Magnetic moments of W2Fe21C6 (Fm-3m)

The starting structure is Materials Project mp-641595.

Method
VASP relaxed the atoms and the lattice in PBE, with PBE PAW potentials (C, Fe_pv, W_sv), a 520 eV cutoff, Gaussian smearing of 0.1 eV and 5×5×5 k-points along the computed cell's own vectors. The spins are collinear and spin–orbit coupling is left out, so no moment has an orbital part. An atom's moment is the part within a sphere round it, so the atoms' moments needn't add up to the cell's. In a test, such moments on V to Ni lay typically 0.2 to 0.4 μB from measured ordered moments.

Computing times, on virtual CPUs of a shared Intel Xeon server
Method | k-points | Work | Runs | Total CPU time
PBE (VASP) | 5×5×5 | 1 cell of 29 atoms, relaxed | 4 | 3.6 h
A total includes any relaxation, mostly from another method's geometry, and further runs for band edges, spin states, other properties or references, whose cells and meshes can differ.

The PBE formation energy is against the pure elements, each relaxed by the same method, and has no fitted corrections. In a test on known compounds, such values lay typically 0.05 eV per atom from measured enthalpies, and over 0.18 in one case of ten. It doesn't show whether the crystal is stable against other compounds.

Structure
The crystal is cubic (Fm-3m). Its 29-atom cell in extended XYZ format, in Å:
29
Lattice="0 5.2344 5.2344 5.2344 0 5.2344 5.2344 5.2344 0" pbc="T T T"
C 5.234 5.234 2.918
C 2.918 5.234 5.234
C 5.234 7.551 5.234
C 5.234 2.918 5.234
C 7.551 5.234 5.234
C 5.234 5.234 7.551
Fe 6.452 4.017 4.017
Fe 4.017 4.017 4.017
Fe 3.457 1.778 5.234
Fe 0 1.778 1.778
Fe 1.778 3.457 5.234
Fe 1.778 0 1.778
Fe 1.778 1.778 0
Fe 3.457 0 3.457
Fe 1.778 5.234 3.457
Fe 5.234 3.457 1.778
Fe 4.017 4.017 6.452
Fe 3.457 3.457 0
Fe 6.452 6.452 6.452
Fe 4.017 6.452 4.017
Fe 0 0 0
Fe 0 3.457 3.457
Fe 6.452 6.452 4.017
Fe 6.452 4.017 6.452
Fe 5.234 1.778 3.457
Fe 3.457 5.234 1.778
Fe 4.017 6.452 6.452
W 2.617 2.617 2.617
W 7.852 7.852 7.852

Spin moments in μB, in the same order of atoms:
PBE: −0.09 −0.09 −0.09 −0.09 −0.09 −0.09 1.10 1.10 2.12 2.12 2.12 2.12 2.12 2.12 2.12 2.12 1.10 2.12 1.10 1.10 2.50 2.12 1.10 1.10 2.12 2.12 1.10 −0.46 −0.46

Results
Net spin moment of the 29-atom cell: PBE gives 34.57 μB
Formation energy: PBE gives 0.007 eV/atom
Volume: PBE gives 9.89 Å³ per atom

In PBE the state given has antiparallel spins that don't cancel, and no gap or one of under 0.1 eV. Its spins started with sizes of 3 μB on Fe. The crystal was relaxed from a start with parallel spins. No other order was tried, so the true one is left open. The relaxation kept the symmetry of the atoms and their starting spins. Any distortions of under 0.02 Å were then averaged out.